Relaxed structures from a DFT study of Zn on Ta's site in LiTaO3 (R3c)

They can include metastable forms and reference structures, such as a clean host or a free molecule. Learned potentials proposed many of the starting structures, and made any amorphous part.

A periodic cell (Li38O114Ta37Zn, charge +2, atomic moments summing to 0.9 μB), relaxed in r2SCAN:
190
Lattice="7.706 10.3812 4.6005 12.8434 -1.483 -4.6005 -5.1374 11.8642 -4.6005" pbc="T T T"
O 8.502 8.747 -7.469
O 5.852 10.445 -7.506
Zn 7.695 10.403 -7.524
O 8.687 11.951 -7.544
Li 5.019 8.828 -6.964
Li 10.325 8.866 -6.913
Li 7.699 13.424 -6.883
Ta 10.259 5.925 -6.175
Ta 2.551 10.384 -6.183
Ta 10.286 14.845 -6.179
O 12.18 3.006 -5.194
O 9.277 4.599 -5.198
O 6.815 5.726 -5.209
O 11.906 5.722 -5.203
O 9.61 7.475 -5.208
O 4.643 7.568 -5.249
O 1.564 9.058 -5.194
O 11.677 9.142 -5.246
O -0.93 10.177 -5.201
O 4.241 10.15 -5.218
O 1.909 11.897 -5.2
O 12.168 11.95 -5.21
O 4.121 13.464 -5.203
O 9.275 13.546 -5.183
O 6.784 14.481 -5.236
O 11.922 14.654 -5.201
O 9.62 16.376 -5.211
O 11.836 17.959 -5.195
O 9.118 10.457 -5.092
O 7.178 11.67 -5.142
O 7.766 10.449 -4.953
Li 10.266 2.936 -4.59
Li 2.483 7.385 -4.565
Li 12.84 7.399 -4.559
Li -0.026 11.873 -4.588
Li 7.683 16.327 -4.568
Li 12.857 16.338 -4.578
Li 5.093 11.819 -4.529
Li 10.306 12.011 -4.495
Li 7.803 7.248 -4.438
Ta 10.215 -0.026 -3.882
Ta 7.702 4.411 -3.876
Ta -0.005 8.915 -3.852
Ta 2.547 13.349 -3.878
Ta -2.557 13.414 -3.897
Ta 12.851 13.364 -3.876
Ta 10.256 17.771 -3.858
Ta 15.444 17.759 -3.886
Ta 12.803 4.446 -3.845
Ta 10.3 8.814 -3.817
Ta 4.934 8.907 -3.779
Ta 7.768 13.442 -3.806
O 6.145 7.634 -3.002
O 8.582 8.696 -2.969
O 5.778 10.419 -2.97
O 6.075 13.116 -2.952
O 8.552 -0.188 -2.932
O 5.77 1.536 -2.929
O 10.904 1.494 -2.909
O 8.697 3.094 -2.9
O 3.579 3.15 -2.935
O 13.845 3.152 -2.895
O 6.054 4.249 -2.926
O 11.18 4.217 -2.883
O 3.198 6.027 -2.934
O 8.337 5.972 -2.923
O 13.465 5.986 -2.914
O 11.247 7.533 -2.886
O 0.982 7.567 -2.903
O -1.651 8.673 -2.902
O 13.725 8.679 -2.927
O 3.372 8.752 -2.862
O 0.602 10.437 -2.882
O 10.877 10.418 -2.935
O 16.022 10.431 -2.938
O -1.599 12.049 -2.925
O 3.554 12.014 -2.917
O 8.704 12.038 -2.904
O 13.829 12.029 -2.925
O 11.193 13.146 -2.912
O 16.322 13.129 -2.93
O 0.895 13.151 -2.907
O -1.876 14.94 -2.941
O 3.207 14.865 -2.923
O 8.395 14.914 -2.88
O 13.498 14.89 -2.899
O 16.419 16.401 -2.937
O 1.003 16.481 -2.942
O 6.152 16.464 -2.931
O 11.279 16.501 -2.876
O 3.484 17.572 -2.941
O 8.606 17.595 -2.904
O 13.773 17.589 -2.934
O 10.869 19.331 -2.915
Li 7.664 1.467 -2.261
Li -0.033 5.922 -2.27
Li 5.125 5.941 -2.267
Li 15.406 5.935 -2.258
Li 7.683 10.381 -2.29
Li 12.828 10.38 -2.262
Li 5.133 14.827 -2.263
Li 15.426 14.802 -2.267
Li 0.008 14.867 -2.269
Li 7.687 19.292 -2.263
Li 10.251 5.873 -2.21
Li 2.483 10.443 -2.187
Li 10.319 14.861 -2.202
Ta 10.242 2.911 -1.578
Ta -0.013 2.977 -1.562
Ta 5.134 2.981 -1.579
Ta 7.695 7.41 -1.588
Ta 17.961 7.406 -1.565
Ta -0.049 11.918 -1.59
Ta 5.11 11.871 -1.59
Ta 10.28 11.874 -1.572
Ta 15.394 11.85 -1.579
Ta 2.57 16.308 -1.582
Ta 12.894 16.319 -1.585
Ta 5.138 20.762 -1.567
Ta 2.502 7.364 -1.518
Ta 12.875 7.409 -1.539
Ta 7.675 16.358 -1.537
O 4.145 1.643 -0.653
O 1.681 2.789 -0.689
O 6.671 6.109 -0.656
O 17.288 8.962 -0.673
O 1.91 17.831 -0.65
O 4.131 19.406 -0.659
O 1.898 0.044 -0.609
O 6.786 2.754 -0.623
O 4.482 4.51 -0.627
O 9.653 4.466 -0.617
O 1.541 6.044 -0.595
O 11.839 6.088 -0.615
O 4.191 7.217 -0.633
O 9.333 7.205 -0.629
O 14.502 7.22 -0.609
O 1.885 8.923 -0.595
O 7.032 8.945 -0.639
O 12.19 8.94 -0.618
O 4.11 10.546 -0.627
O 9.275 10.531 -0.624
O 14.393 10.532 -0.621
O 19.552 10.526 -0.605
O 1.583 11.631 -0.618
O 6.776 11.662 -0.641
O 11.918 11.652 -0.624
O 17.042 11.665 -0.643
O 4.492 13.389 -0.633
O 9.638 13.403 -0.609
O 14.757 13.397 -0.623
O 1.552 14.989 -0.625
O 6.693 14.993 -0.625
O 11.836 15.055 -0.609
O 4.215 16.098 -0.627
O 9.334 16.122 -0.608
O 7.029 17.866 -0.601
O 1.643 20.573 -0.609
Li 2.564 4.446 0.045
Li 7.701 4.454 0.041
Li 15.4 8.896 0.043
Li 2.55 13.335 0.044
Li 12.823 13.359 0.043
Li 5.122 17.788 0.048
Li 5.101 8.886 0.063
Li 10.289 8.89 0.056
Li 7.692 13.372 0.052
Ta 7.693 10.382 0.65
Ta 5.124 5.936 0.725
Ta 10.273 5.925 0.723
Ta 2.543 10.372 0.727
Ta 12.836 10.381 0.733
Ta 5.127 14.831 0.731
Ta 10.262 14.847 0.733
O 3.482 5.76 1.691
O 5.768 7.474 1.67
O 10.9 7.467 1.669
O 3.566 9.06 1.671
O 8.67 9.101 1.728
O 13.821 9.056 1.711
O 6.1 10.178 1.725
O 11.183 10.168 1.678
O 8.314 11.868 1.723
O 6.14 13.509 1.676
O 8.612 14.626 1.676
O 5.78 16.349 1.697
Li 7.705 7.399 2.317
Li 5.105 11.86 2.324
Li 10.275 11.893 2.315
Li 7.698 10.381 3.416

A periodic cell (Li16O48Ta15Zn, charge +2, net moment 1 μB), relaxed in HSE06:
80
Lattice="5.1374 -8.8982 0 -5.1374 -8.8982 0 -5.1374 -2.9661 -9.201" pbc="T T T"
Li -2.558 -16.304 -9.159
Li -5.152 -11.89 -9.173
Li -2.588 -7.454 -9.151
Ta -5.159 -14.852 -8.503
Ta -7.742 -10.367 -8.473
Ta -2.599 -10.441 -8.46
Ta -5.102 -5.914 -8.451
O -4.21 -19.17 -7.576
O -1.603 -15.012 -7.475
O -1.852 -11.822 -7.476
O -4.293 -10.607 -7.516
O -1.941 -8.932 -7.475
O -7.05 -8.806 -7.518
O -4.112 -7.305 -7.508
O -4.125 -16.054 -7.412
O -6.732 -15.116 -7.427
O -4.615 -13.325 -7.448
O -6.801 -11.675 -7.443
O -4.344 -4.562 -7.435
Zn -0.02 -11.805 -7.212
Li -2.718 -13.43 -6.966
Li -5.149 -8.908 -6.978
Li -5.141 -17.673 -6.908
Li -7.65 -13.43 -6.896
Ta -2.486 -16.323 -6.194
Ta -5.189 -11.821 -6.196
Ta -2.623 -7.498 -6.187
Li -5.154 -14.86 -5.566
O -3.08 -14.679 -5.25
O -6.269 -13.152 -5.229
O -3.568 -12.11 -5.162
O -5.839 -10.334 -5.182
O -3.565 -8.812 -5.175
O -0.914 -7.785 -5.244
O -6.02 -7.612 -5.18
O -3.167 -5.954 -5.163
O -3.544 -17.541 -5.145
O -0.469 -10.701 -5.108
O 1.391 -11.89 -5.041
O 0.119 -11.817 -4.688
Li -2.571 -10.474 -4.518
Li 2.566 -10.257 -4.479
Li -5.01 -6.102 -4.391
Ta -5.142 -8.94 -3.904
Ta -2.835 -13.38 -3.757
Ta 0.076 -8.747 -3.789
Ta -2.484 -4.603 -3.783
O -1.577 -14.581 -2.959
O 0.911 -13.621 -2.954
O -1.985 -11.834 -2.966
O 1.032 -10.178 -2.906
O -1.591 -9.153 -2.927
O -4.557 -7.421 -2.857
O -1.989 -2.982 -2.893
O -1.6 -18.046 -2.848
O -4.353 -13.501 -2.793
O -4.159 -10.191 -2.836
O 0.708 -7.328 -2.824
O -1.595 -5.869 -2.809
Li -0.023 -11.892 -2.321
Li -2.509 -16.312 -2.222
Li -2.61 -7.497 -2.237
Li -0.085 -2.917 -2.18
Ta -0.002 -14.82 -1.561
Ta -2.553 -10.41 -1.578
Ta 2.531 -10.408 -1.556
Ta -0.033 -5.953 -1.435
Li -5.146 -8.909 -1.025
O -3.488 -6.114 -0.657
O -1.052 -16.154 -0.642
O -0.663 -13.313 -0.586
O -3.556 -11.718 -0.61
O 1.555 -11.72 -0.572
O -0.929 -10.608 -0.595
O 1.893 -8.87 -0.626
O -3.193 -8.848 -0.636
O -0.991 -7.298 -0.558
O 1.624 -6.127 -0.563
O -0.921 -1.722 -0.615
O -0.676 -4.431 -0.546

A periodic cell (Li16O48Ta15Zn, charge +1), relaxed in HSE06:
80
Lattice="5.1374 -8.8982 0 -5.1374 -8.8982 0 -5.1374 -2.9661 -9.201" pbc="T T T"
Li -2.758 -16.421 -9.153
Li -7.667 -16.294 -9.171
Ta -5.306 -6.24 -8.741
Ta -7.491 -10.397 -8.585
Ta -5.11 -14.839 -8.492
Ta -2.564 -10.388 -8.489
O -1.591 -11.764 -7.684
O -6.57 -11.719 -7.566
O -4.12 -16.175 -7.54
O -6.757 -15.054 -7.546
O -1.62 -15.045 -7.506
O -4.461 -13.325 -7.527
O -4.182 -10.577 -7.509
O -7.08 -8.879 -7.522
O -1.943 -8.839 -7.515
O -4.162 -7.185 -7.54
O -3.968 -19.753 -7.291
Li -2.548 -13.408 -7.027
Li -7.418 -13.374 -6.857
Li -0.01 -9.011 -6.76
Li -5.123 -8.888 -6.822
O -3.864 -3.182 -6.58
Ta -2.609 -16.314 -6.165
Ta -5.065 -11.859 -6.18
Ta -2.549 -7.396 -6.21
Zn -0.71 -11.799 -5.983
O -3.205 -5.761 -5.34
O -3.624 -17.62 -5.222
O -3.271 -14.826 -5.198
O -6.111 -13.158 -5.231
O -3.442 -12.072 -5.207
O -5.706 -10.341 -5.208
O -0.83 -10.147 -5.165
O -3.598 -8.651 -5.224
O -6.103 -7.655 -5.207
O -0.978 -7.547 -5.173
O -3.395 -2.943 -5.249
O -1.047 -13.407 -5.115
Li -5.145 -14.815 -4.687
Li -5.087 -5.967 -4.69
Li -2.506 -19.159 -4.61
Li -2.663 -10.314 -4.493
Ta -2.483 -13.396 -3.904
Ta -0.078 -8.992 -3.91
Ta -5.135 -8.87 -3.885
Ta -2.572 -4.493 -3.898
O -1.597 -5.785 -2.958
O -1.971 -2.912 -2.982
O -1.628 -18.04 -2.923
O -4.276 -13.55 -2.932
O 0.939 -13.577 -2.925
O -1.984 -11.854 -2.861
O -4.111 -10.187 -2.929
O 0.978 -10.215 -2.898
O 0.673 -7.381 -2.944
O -4.491 -7.35 -2.931
O -1.618 -14.708 -2.819
Li -5.146 -11.827 -2.764
O -1.656 -9.089 -2.812
Li -0.02 -11.888 -2.288
Li 2.61 -7.493 -2.276
Li -2.583 -7.419 -2.337
Ta 0.133 -6.012 -1.769
Ta -0.019 -14.843 -1.586
Ta 2.554 -10.394 -1.599
Ta -2.584 -10.388 -1.547
O 1.934 -8.841 -0.679
O -0.96 -7.304 -0.68
O -1.012 -16.146 -0.62
O -0.599 -13.304 -0.627
O 1.574 -11.711 -0.625
O -0.939 -10.624 -0.604
O 1.622 -6.114 -0.624
O -0.816 -4.568 -0.642
O -0.948 -1.727 -0.569
O -3.637 -11.663 -0.524
O -3.236 -8.905 -0.527
O -3.548 -6.248 -0.537
Li 0.054 -8.964 -0.006
Li 5.048 -8.857 -0.007

A periodic cell (Li16O48Ta15Zn, net moment 1 μB), relaxed in HSE06:
80
Lattice="5.1374 -8.8982 0 -5.1374 -8.8982 0 -5.1374 -2.9661 -9.201" pbc="T T T"
Li -5.14 -11.93 -9.184
Li -2.588 -7.415 -9.15
Ta -5.16 -14.859 -8.489
Ta -2.613 -10.389 -8.498
Ta -5.108 -5.903 -8.494
Ta -7.748 -10.384 -8.435
O -1.793 -11.828 -7.663
O -4.494 -4.401 -7.658
O -4.228 -19.315 -7.583
O -4.122 -16.086 -7.472
O -6.795 -15.06 -7.535
O -1.631 -15.039 -7.546
O -4.579 -13.287 -7.53
O -4.267 -10.589 -7.521
O -1.951 -8.89 -7.498
O -7.045 -8.837 -7.502
O -4.119 -7.238 -7.513
O -6.789 -11.701 -7.406
Li -2.682 -13.416 -7.046
Li -2.666 -4.494 -6.977
Li -5.118 -8.879 -6.899
Li -0.007 -8.845 -6.819
Zn -0.279 -11.527 -6.563
Ta -2.499 -16.311 -6.204
Ta -5.164 -11.859 -6.192
Ta -2.57 -7.426 -6.182
O -3.542 -17.528 -5.187
O -3.005 -14.664 -5.248
O -6.164 -13.152 -5.16
O -3.473 -12.1 -5.229
O -5.771 -10.338 -5.204
O -0.703 -10.164 -5.203
O -3.564 -8.727 -5.202
O -6.022 -7.616 -5.212
O -0.924 -7.551 -5.23
O -3.166 -5.886 -5.19
O 0.137 -12.826 -5.096
O 1.325 -12.266 -5.006
Li -2.538 -10.393 -4.611
Li 0.058 -6.025 -4.574
Li 2.576 -10.245 -4.479
Li -5.027 -6.013 -4.448
Ta -5.129 -8.918 -3.878
Ta -0.06 -8.94 -3.939
Ta -2.743 -13.331 -3.786
Ta -2.47 -4.586 -3.769
O -1.523 -14.563 -2.972
O -1.914 -11.808 -2.987
O 1.011 -10.218 -2.965
O -1.976 -2.937 -2.963
O -1.641 -18.018 -2.939
O -4.298 -13.522 -2.897
O -4.133 -10.216 -2.909
O -1.641 -9.08 -2.862
O -4.522 -7.381 -2.905
O 0.632 -7.305 -2.949
O 1.012 -13.611 -2.822
O -1.578 -5.895 -2.831
Li 0.013 -11.887 -2.335
Li 2.537 -7.428 -2.329
Li -2.613 -7.483 -2.196
Li -0.073 -2.943 -2.179
Ta 0.007 -14.853 -1.551
Ta -2.561 -10.378 -1.59
Ta 2.525 -10.37 -1.595
Ta -0.009 -6.048 -1.507
O -3.563 -11.722 -0.669
O 1.873 -8.839 -0.689
O -0.632 -4.457 -0.651
O -0.954 -1.74 -0.691
O -1.024 -16.159 -0.631
O -0.639 -13.328 -0.59
O 1.55 -11.683 -0.611
O -0.938 -10.621 -0.625
O -3.185 -8.867 -0.599
O -3.477 -6.159 -0.627
O 1.67 -6.124 -0.638
O -0.968 -7.317 -0.537
Li -2.519 -4.433 -0.004
Li -0.018 -0.072 -0.001

A periodic cell (Li16O48Ta15Zn, charge -2, net moment 1 μB), relaxed in HSE06:
80
Lattice="5.1374 -8.8982 0 -5.1374 -8.8982 0 -5.1374 -2.9661 -9.201" pbc="T T T"
Li -7.637 -7.422 -9.193
Li -2.571 -7.432 -9.184
Li 0.02 -11.886 -8.938
Ta -5.131 -14.841 -8.476
Ta -7.746 -10.368 -8.472
Ta -2.557 -10.411 -8.456
Ta -5.118 -5.92 -8.469
O -4.21 -19.434 -7.6
O -1.642 -11.736 -7.585
O -4.467 -4.446 -7.58
O -4.142 -16.144 -7.509
O -6.777 -15.055 -7.528
O -1.638 -15.059 -7.525
O -4.529 -13.304 -7.51
O -6.732 -11.687 -7.497
O -4.234 -10.59 -7.521
O -1.94 -8.863 -7.496
O -7.063 -8.837 -7.526
O -4.124 -7.261 -7.51
Li -5.146 -8.884 -6.914
Li -2.665 -4.432 -6.903
Li -2.443 -13.347 -6.823
Li -0.029 -9.052 -6.817
Ta -2.573 -16.316 -6.184
Ta -5.148 -11.854 -6.197
Zn -0.083 -11.855 -6.231
Ta -2.553 -7.407 -6.177
O -3.55 -17.616 -5.203
O -3.229 -14.803 -5.231
O -1.08 -13.245 -5.18
O -6.205 -13.135 -5.216
O -3.547 -12.072 -5.201
O -5.765 -10.316 -5.225
O -0.655 -10.244 -5.184
O -3.562 -8.716 -5.202
O -6.066 -7.62 -5.211
O -0.936 -7.581 -5.197
O -3.202 -5.866 -5.231
O -3.373 -3.089 -5.178
Li 0 -14.769 -4.673
Li -2.523 -10.404 -4.625
Li -2.546 -19.209 -4.541
Li 0.059 -5.964 -4.492
Ta -2.489 -13.348 -3.931
Ta -0.034 -8.983 -3.927
Ta -5.125 -8.894 -3.885
Ta -2.541 -4.49 -3.824
O -4.228 -13.602 -2.958
O -1.631 -18.024 -2.929
O -1.576 -14.675 -2.875
O 0.916 -13.528 -2.948
O -1.946 -11.814 -2.912
O -4.14 -10.201 -2.91
O 1.028 -10.238 -2.919
O -1.639 -9.109 -2.877
O -4.498 -7.367 -2.917
O 0.629 -7.38 -2.927
O -1.579 -5.809 -2.911
O -1.915 -2.96 -2.861
Li -0.01 -11.861 -2.283
Li 2.524 -7.428 -2.294
Li -2.529 -7.437 -2.207
Li 0.035 -3.045 -2.245
Ta -0.014 -14.851 -1.581
Ta -2.572 -10.385 -1.581
Ta 2.581 -10.384 -1.571
Ta 0.065 -5.957 -1.601
O 1.928 -8.842 -0.651
O -3.479 -6.123 -0.661
O -0.986 -16.135 -0.598
O -0.615 -13.3 -0.624
O -3.565 -11.713 -0.637
O 1.569 -11.684 -0.598
O -0.931 -10.605 -0.613
O -3.189 -8.855 -0.623
O -0.992 -7.239 -0.63
O 1.674 -6.142 -0.628
O -0.603 -4.417 -0.649
O -0.935 -1.703 -0.612
Li -0.024 -8.875 -0.02

A periodic cell (Li16O48Ta15Zn, charge -3), relaxed in HSE06:
80
Lattice="5.1374 -8.8982 0 -5.1374 -8.8982 0 -5.1374 -2.9661 -9.201" pbc="T T T"
Li 0.001 -11.861 -8.887
Ta -5.139 -14.833 -8.476
Ta -7.727 -10.375 -8.47
Ta -2.564 -10.403 -8.468
Ta -5.117 -5.915 -8.471
O -4.182 -19.437 -7.584
O -1.62 -11.7 -7.584
O -4.463 -4.456 -7.583
O -4.147 -16.146 -7.511
O -1.639 -15.06 -7.521
O -6.77 -15.026 -7.512
O -4.489 -13.309 -7.518
O -6.686 -11.686 -7.516
O -4.224 -10.587 -7.523
O -7.055 -8.839 -7.526
O -1.942 -8.84 -7.527
O -4.126 -7.265 -7.521
Li -5.137 -8.898 -6.922
Li -2.401 -13.305 -6.825
Li -0.04 -9.054 -6.824
Li -2.682 -4.338 -6.818
Ta -2.585 -16.309 -6.184
Ta -5.129 -11.886 -6.185
Ta -2.556 -7.405 -6.182
Zn 0.002 -11.864 -6.14
O -3.55 -17.631 -5.213
O -3.238 -14.818 -5.214
O -1.085 -13.275 -5.187
O -6.096 -13.191 -5.213
O -3.506 -12.055 -5.208
O -5.761 -10.339 -5.218
O -0.673 -10.226 -5.18
O -3.567 -8.72 -5.212
O -6.074 -7.629 -5.212
O -0.938 -7.586 -5.211
O -3.211 -5.903 -5.216
O -3.378 -3.202 -5.181
Li -0.003 -14.783 -4.634
Li -2.522 -10.394 -4.625
Li 2.537 -10.411 -4.633
Li 0.004 -5.931 -4.483
Ta -2.482 -13.342 -3.929
Ta -0.036 -8.974 -3.929
Ta -5.139 -8.9 -3.891
Ta -2.613 -4.376 -3.925
O -1.629 -18.002 -2.914
O -1.57 -14.673 -2.874
O -4.203 -13.574 -2.947
O 0.922 -13.556 -2.909
O -1.926 -11.811 -2.909
O -4.14 -10.205 -2.913
O 1.012 -10.222 -2.906
O -1.647 -9.098 -2.876
O -4.499 -7.377 -2.919
O 0.626 -7.371 -2.945
O -1.556 -5.757 -2.945
O -1.909 -2.919 -2.877
Li 0.001 -11.866 -2.304
Li -2.514 -7.365 -2.253
Li 0.022 -3.033 -2.254
Li 2.5 -7.392 -2.25
Ta 0 -5.932 -1.651
Ta 0 -14.846 -1.583
Ta -2.574 -10.373 -1.583
Ta 2.58 -10.381 -1.581
O -1.015 -7.238 -0.655
O 1.638 -6.162 -0.653
O -0.618 -4.402 -0.652
O -0.99 -16.134 -0.606
O -0.621 -13.303 -0.612
O -3.566 -11.714 -0.646
O 1.567 -11.686 -0.608
O -0.935 -10.597 -0.606
O -3.199 -8.867 -0.607
O 1.92 -8.848 -0.648
O -3.482 -6.129 -0.645
O -0.942 -1.692 -0.603
Li -0.019 -8.846 -0.006
Li -2.506 -4.456 -0.002
Li 2.538 -4.498 -0.006

A periodic cell (Li16O48Ta15Zn, charge -2, net moment 1 μB), relaxed in HSE06:
80
Lattice="5.1374 -8.8982 0 -5.1374 -8.8982 0 -5.1374 -2.9661 -9.201" pbc="T T T"
Li -5.14 -11.856 -9.182
Li -2.596 -7.472 -9.194
Li -0.023 -11.879 -8.945
Ta -5.149 -14.84 -8.474
Ta -7.733 -10.382 -8.464
Ta -2.565 -10.404 -8.47
Ta -5.099 -5.908 -8.474
O -4.202 -19.397 -7.59
O -1.618 -11.708 -7.58
O -4.447 -4.433 -7.602
O -4.123 -16.117 -7.495
O -6.772 -15.032 -7.512
O -1.616 -15.027 -7.511
O -4.508 -13.291 -7.532
O -6.704 -11.678 -7.488
O -4.224 -10.591 -7.516
O -7.042 -8.828 -7.528
O -1.942 -8.841 -7.532
O -4.121 -7.263 -7.52
Li -2.499 -13.291 -6.9
Li -5.115 -8.906 -6.911
Li -0.053 -9.007 -6.826
Li -2.68 -4.357 -6.818
Ta -2.54 -16.322 -6.202
Ta -5.13 -11.887 -6.179
Zn 0.057 -11.79 -6.242
Ta -2.562 -7.416 -6.182
O -3.537 -17.587 -5.203
O -3.104 -14.735 -5.237
O -0.98 -13.323 -5.176
O -6.088 -13.193 -5.196
O -3.473 -12.079 -5.223
O -5.757 -10.345 -5.211
O -0.652 -10.239 -5.179
O -3.559 -8.734 -5.208
O -6.045 -7.64 -5.216
O -0.929 -7.596 -5.224
O -3.198 -5.91 -5.209
O -3.401 -3.208 -5.185
Li -2.511 -10.41 -4.661
Li 2.533 -10.413 -4.629
Li -5.078 -5.983 -4.554
Li -0.041 -5.971 -4.496
Ta -0.035 -8.967 -3.931
Ta -5.139 -8.921 -3.882
Ta -2.618 -4.378 -3.926
Ta -2.615 -13.351 -3.828
O 0.622 -7.328 -2.963
O -1.627 -18.003 -2.913
O -1.6 -14.65 -2.861
O 0.902 -13.567 -2.921
O -4.237 -13.524 -2.92
O -1.894 -11.819 -2.949
O -4.13 -10.217 -2.911
O 1.016 -10.205 -2.906
O -1.644 -9.091 -2.876
O -4.511 -7.372 -2.924
O -1.565 -5.759 -2.925
O -1.922 -2.918 -2.882
Li 0.015 -11.866 -2.281
Li -2.552 -7.379 -2.3
Li 2.492 -7.406 -2.249
Li -0.032 -2.996 -2.207
Ta 0.004 -14.847 -1.572
Ta -2.569 -10.369 -1.584
Ta 2.575 -10.381 -1.58
Ta -0.043 -5.973 -1.605
O -3.556 -11.722 -0.659
O 1.625 -6.159 -0.652
O -0.999 -16.134 -0.613
O -0.617 -13.304 -0.606
O 1.563 -11.685 -0.61
O -0.931 -10.604 -0.617
O -3.19 -8.868 -0.603
O 1.919 -8.843 -0.645
O -1.008 -7.276 -0.626
O -3.473 -6.133 -0.648
O -0.626 -4.412 -0.639
O -0.933 -1.703 -0.62
Li -2.516 -4.436 -0.019

A periodic cell (Li16O48Ta15Zn, charge -1, net moment 2 μB), relaxed in HSE06:
80
Lattice="5.1374 -8.8982 0 -5.1374 -8.8982 0 -5.1374 -2.9661 -9.201" pbc="T T T"
Li -7.677 -7.417 -9.17
Li 0.016 -11.861 -9.001
Ta -5.13 -14.822 -8.486
Ta -7.745 -10.368 -8.469
Ta -2.556 -10.427 -8.459
Ta -5.119 -5.909 -8.457
O -4.21 -19.423 -7.59
O -1.635 -11.755 -7.611
O -4.421 -4.455 -7.586
O -4.124 -16.134 -7.528
O -6.762 -15.08 -7.522
O -1.628 -15.04 -7.501
O -4.523 -13.304 -7.509
O -6.732 -11.689 -7.503
O -4.232 -10.597 -7.527
O -1.915 -8.894 -7.487
O -7.068 -8.831 -7.52
O -4.119 -7.27 -7.516
Li -5.081 -17.812 -6.94
Li -5.158 -8.902 -6.925
Li -2.593 -4.483 -6.924
Li -2.495 -13.333 -6.832
Zn -0.047 -11.927 -6.32
Ta -2.573 -16.31 -6.184
Ta -5.155 -11.841 -6.2
Ta -2.576 -7.439 -6.196
O -3.596 -17.622 -5.231
O -3.234 -14.804 -5.217
O -1.068 -13.223 -5.173
O -6.213 -13.142 -5.232
O -3.563 -12.086 -5.196
O -5.772 -10.316 -5.223
O -0.776 -10.329 -5.15
O -3.583 -8.726 -5.214
O -0.932 -7.698 -5.213
O -6.079 -7.617 -5.202
O -3.166 -5.893 -5.229
O -3.427 -3.09 -5.156
Li 0.016 -14.754 -4.632
Li 2.558 -10.302 -4.551
Li -5.082 -14.776 -4.495
Li -2.665 -10.423 -4.534
Ta -2.483 -13.347 -3.937
Ta -5.139 -8.878 -3.887
Ta 0.017 -8.847 -3.833
Ta -2.519 -4.504 -3.828
O 0.934 -13.542 -2.96
O 1.004 -10.251 -2.979
O -1.641 -18.026 -2.93
O -1.566 -14.665 -2.879
O -4.226 -13.599 -2.936
O -1.947 -11.792 -2.923
O -4.12 -10.186 -2.927
O -1.599 -9.081 -2.856
O -4.498 -7.366 -2.918
O 0.683 -7.37 -2.897
O -1.539 -5.819 -2.927
O -1.909 -2.963 -2.872
Li -5.09 -11.906 -2.273
Li -0.011 -11.874 -2.302
Li -2.534 -7.425 -2.182
Li 2.585 -7.403 -2.218
Ta -0.006 -14.843 -1.585
Ta -2.572 -10.381 -1.577
Ta 2.587 -10.391 -1.579
Ta 0.05 -5.892 -1.55
O 1.921 -8.845 -0.673
O -3.479 -6.122 -0.657
O -0.998 -16.134 -0.618
O -0.614 -13.296 -0.631
O -3.575 -11.707 -0.645
O 1.562 -11.682 -0.617
O -0.939 -10.596 -0.601
O -3.192 -8.844 -0.629
O -0.987 -7.222 -0.634
O 1.669 -6.129 -0.612
O -0.635 -4.396 -0.624
O -0.941 -1.698 -0.611
Li -2.55 -13.364 -0.007
Li -0.03 -8.86 -0.01

A periodic cell (Li16O48Ta15Zn, charge +3), relaxed in HSE06:
80
Lattice="5.1374 -8.8982 0 -5.1374 -8.8982 0 -5.1374 -2.9661 -9.201" pbc="T T T"
Li -2.582 -16.301 -9.163
Li -5.178 -11.886 -9.154
Li -2.558 -7.457 -9.156
Ta -5.152 -14.845 -8.492
Ta -2.628 -10.43 -8.431
Ta -7.732 -10.35 -8.425
Ta -5.092 -5.963 -8.425
Zn -0.036 -11.891 -7.901
O -4.19 -19.268 -7.462
O -1.608 -15.011 -7.463
O -1.84 -11.803 -7.469
O -4.293 -10.613 -7.489
O -1.938 -8.921 -7.468
O -7.057 -8.816 -7.483
O -4.121 -7.323 -7.481
O -4.127 -16.064 -7.404
O -6.732 -15.114 -7.415
O -4.604 -13.34 -7.413
O -6.776 -11.688 -7.446
O -4.334 -4.588 -7.437
Li -5.152 -8.92 -6.972
Li -5.136 -17.711 -6.927
Li -7.647 -13.423 -6.929
Li -2.688 -13.403 -6.931
Ta -2.503 -16.294 -6.181
Ta -5.197 -11.84 -6.17
Ta -2.596 -7.49 -6.178
Li -5.147 -14.845 -5.571
O -3.076 -14.672 -5.224
O -6.277 -13.159 -5.203
O -5.844 -10.332 -5.175
O -3.556 -8.812 -5.173
O -0.91 -7.784 -5.221
O -6.02 -7.6 -5.175
O -3.553 -17.517 -5.121
O -3.579 -12.116 -5.131
O -0.459 -10.75 -5.13
O -3.165 -5.952 -5.146
O 0.181 -11.82 -5.047
O 1.418 -11.729 -5.049
Li -2.55 -19.036 -4.413
Li -2.696 -10.489 -4.445
Li -4.998 -6.073 -4.392
Ta -5.132 -8.921 -3.954
Ta 0.089 -8.695 -3.75
Ta -2.843 -13.384 -3.722
Ta -2.46 -4.65 -3.746
O 0.897 -13.61 -2.981
O -1.977 -11.84 -2.964
O 1.035 -10.189 -2.953
O -1.595 -14.592 -2.918
O -1.568 -9.172 -2.917
O -2.007 -2.999 -2.884
O -1.577 -18.049 -2.837
O -4.372 -13.501 -2.769
O -4.15 -10.172 -2.838
O -4.557 -7.43 -2.838
O 0.729 -7.304 -2.779
O -1.592 -5.915 -2.781
Li -0.025 -11.894 -2.224
Li -2.615 -7.514 -2.188
Li 2.64 -7.417 -2.196
Li -0.079 -2.906 -2.184
Ta -0.011 -14.828 -1.552
Ta -2.571 -10.414 -1.555
Ta 2.547 -10.398 -1.541
Ta -0.033 -5.946 -1.397
Li -5.152 -8.901 -1.313
O -1.024 -16.174 -0.613
O -0.647 -13.307 -0.584
O -3.568 -11.737 -0.615
O 1.545 -11.706 -0.573
O -0.941 -10.613 -0.574
O -3.236 -8.869 -0.603
O 1.885 -8.866 -0.63
O -3.512 -6.128 -0.606
O -0.92 -1.681 -0.59
O -1.009 -7.299 -0.538
O 1.623 -6.115 -0.537
O -0.705 -4.423 -0.533
